Trigonal Ga5N4P from first principles

The starting structure is that of GaN (F-43m), with 1/5 of the N replaced by P in one ordered arrangement.

Method
Structure relaxed by r2SCAN in the program VASP. Relaxed separately: PBEsol (VASP), the machine-learned potential PET-MAD-S 1.6 and SOGGA11 (VASP).

Computing times, on virtual CPUs of a shared Intel Xeon server
Method | k-points | One run
r2SCAN (VASP) | 10×10×10 | 2.8 min on 8 CPUs
PBEsol (VASP) | 10×10×10 | 3.1 min on 4 CPUs
SOGGA11 (VASP) | 10×10×10 | 2.2 min on 4 CPUs
r2SCAN+rVV10 (VASP) | 10×10×10 | 6.5 min on 4 CPUs
HSE06 (VASP) | 10×10×10 | 5.3 h on 16 CPUs
PET-MAD-S 1.6 | n/a | under 1 s on 1 CPU
One run is the wall time to compute the 10-atom cell from scratch, at fixed geometry with those k-points, plus any analysis of its bands, orbitals and charges, which differs between methods. HSE06 (VASP) takes its exact exchange from every second k-point along each axis.

The formation energy's elemental references include orthorhombic P. SOGGA11 is a GGA of the Minnesota family, which keeps the gradient expansion to second order and was otherwise fitted to molecules. The density of states is a broadened average over interpolated bands, and can be 20% or more from the value at the Fermi level itself.

Properties
Method | Formation energy (eV/atom) | Volume per atom (Å³) | Bulk modulus (GPa) | Density of states at E_F (states/eV per atom)
r2SCAN | −0.461 | 12.97 | n/a | 0.05
PBEsol | −0.413 | 12.87 | n/a | 0.06
PET-MAD-S 1.6 | −0.478 | 12.84 | 153 | n/a
SOGGA11 | −0.154 | 12.91 | n/a | 0.06

It has no band gap in r2SCAN. It has none in HSE06 either. The tight-binding model GFN1-xTB disagrees on the volume per atom, giving 14.98 Å³.

Stability
At 0 K, PET-MAD-S 1.6 finds no imaginary vibration in a supercell of 40 atoms.

Structure
data_Ga5N4P
_symmetry_space_group_name_H-M 'R3m'
_symmetry_Int_Tables_number 160
_cell_length_a 3.305
_cell_length_b 3.305
_cell_length_c 41.139
_cell_angle_alpha 90
_cell_angle_beta 90
_cell_angle_gamma 120
loop_
_atom_site_label
_atom_site_fract_x
_atom_site_fract_y
_atom_site_fract_z
N1 0 0 0.6478
N2 0 0 0.2521
N3 0 0 0.8564
N4 0 0 0.0435
P1 0 0 0.4487
Ga1 0 0 0.9958
Ga2 0 0 0.6002
Ga3 0 0 0.2046
Ga4 0 0 0.8092
Ga5 0 0 0.3916